Trigonal Cd4BeTe5 from first principles

Cd4BeTe5 was built from Cd4ZnTe5 (R3m; itself made from Hg4ZnTe5 by substitution) by replacing Zn by Be.

VASP relaxed the cell in PBEsol, with PBE PAW potentials (Be, Cd, Te), a 450 eV cutoff, Gaussian smearing of 0.02 eV. That geometry also served for the hybrid HSE06 (VASP). A copy was also relaxed with the machine-learned potential PET-MAD-S 1.6.

Computing times, on virtual CPUs of a shared server
Method | k-points | One run
PBEsol (VASP) | 7×7×2 | 5 min on 1 CPU
HSE06 (VASP) | 4×4×1 | 6.1 min on 6 CPUs
PET-MAD-S 1.6 | n/a | under 1 s on 1 CPU
One run is the wall time to compute the 10-atom cell from scratch, at fixed geometry with those k-points, plus any analysis of its bands, orbitals and charges, which differs between methods.

Spin-orbit coupling is left out of the properties listed below, though the crystal holds Te.

The crystal is trigonal (R3m). Its primitive cell in fractional coordinates:
a, b, c = 4.463, 4.463, 18.598 Å; α, β, γ = 96.89°, 96.89°, 60°
Be 0.3997 0.3997 0.199
Cd 0.0038 0.0038 0.0113
Cd 0.601 0.601 0.803
Cd 0.1982 0.1982 0.5946
Cd 0.7953 0.7953 0.3859
Te 0.9533 0.9533 0.8599
Te 0.5505 0.5505 0.6516
Te 0.1477 0.1477 0.4432
Te 0.7446 0.7446 0.2337
Te 0.356 0.356 0.0679

Band gap (eV): PBEsol gives 0.88, HSE06 gives 1.78
Formation energy (eV/atom): PBEsol gives −0.316, PET-MAD-S 1.6 gives −0.509
Volume per atom (Å³): PBEsol gives 31.77, PET-MAD-S 1.6 gives 32.62
Bulk modulus (GPa): PET-MAD-S 1.6 gives 40
Harmonic-mean electron mass (m_e): PBEsol gives 0.082
Harmonic-mean hole mass (m_e): PBEsol gives 0.19

In PBEsol the gap is direct; the valence edge is mainly Te p; the conduction edge is mainly Cd s and Te s.

At 0 K, PET-MAD-S 1.6 finds no imaginary vibration in a supercell of 40 atoms.